Relaxed structures: TiW3Al2C2

The Ti and W atoms of TiW3Al2C2 were arranged in different patterns on the sites that they share. All patterns used one cell of 16 atoms with 8 of these sites, and the atoms and the lattice relaxed.

TiW3Al2C2 (P-3m1), P-3m1 order with 0% unlike pairs, relaxed in PBEsol (GPAW):
{"group": "P-3m1", "cell": {"a": 2.995, "c": 27.133}, "sites": [["Al", "2d", "1/3", "2/3", 0.3751], ["Al", "2d", "1/3", "2/3", 0.8741], ["C", "1a", 0, 0, 0], ["C", "1b", 0, 0, 0.5], ["C", "2c", 0, 0, 0.2506], ["Ti", "2d", "1/3", "2/3", 0.0428], ["W", "2d", "1/3", "2/3", 0.2057], ["W", "2d", "1/3", "2/3", 0.5449], ["W", "2d", "1/3", "2/3", 0.7045]]}
